Triclinic AlInSiGeO7 from first principles

AlInSiGeO7 was derived from ScInSi2O7 (C2; itself made from In2Si2O7 by substitution) by replacing 50% of the Si by Ge in an ordered pattern, then replacing Sc by Al.

The DFT code relaxed the cell in PBE, with the DFT code's soft PAW datasets, plane waves to 420 eV, Gaussian smearing of 0.02 eV. That geometry also served for the hybrid B3LYP. A copy was also relaxed with the machine-learned potential MACE-MPA-0.

Computing times, on virtual CPUs of a shared Intel Xeon (Granite Rapids) server
Method | k-points | One run
PBE | 6×5×5 | 2.5 min on 1 CPU
r2SCAN | 6×5×5 | 99 s on 1 CPU
B3LYP | 3×3×3 | 3.9 min on 2 CPUs
MACE-MPA-0 | n/a | under 1 s on 1 CPU
One run is the wall time to compute the 11-atom cell from scratch, at fixed geometry with those k-points, plus any analysis of its bands, orbitals and charges, which differs between methods.

data_AlInSiGeO7
_symmetry_space_group_name_H-M 'P1'
_symmetry_Int_Tables_number 1
_cell_length_a 4.744
_cell_length_b 5.273
_cell_length_c 5.33
_cell_angle_alpha 102.31
_cell_angle_beta 100.29
_cell_angle_gamma 96.75
loop_
_atom_site_label
_atom_site_fract_x
_atom_site_fract_y
_atom_site_fract_z
O1 0.2663 0.314 0.974
O2 0.7751 0.9905 0.634
O3 0.8348 0.574 0.904
O4 0.1866 0.1221 0.398
O5 0.5385 0.9258 0.1016
O6 0.7077 0.4041 0.4025
O7 0.241 0.6203 0.5979
Ge1 0.5879 0.7726 0.7804
Si1 0.4141 0.2045 0.2148
Al1 0.0126 0.3289 0.6792
In1 0.9353 0.7432 0.3137

Property | Method and value
Band gap (eV) | PBE gives 2.80, B3LYP gives 4.86
Formation energy (eV/atom) | PBE gives −2.202, MACE-MPA-0 gives −2.396
Volume per atom (Å³) | PBE gives 11.50, MACE-MPA-0 gives 11.49
Bulk modulus (GPa) | MACE-MPA-0 gives 152
Harmonic-mean electron mass (m_e) | PBE gives 0.351

In PBE the gap is indirect; the valence edge is mainly O p; the conduction edge is mainly In s and O s.

At 0 K, MACE-MPA-0 finds no imaginary vibration at the zone centre.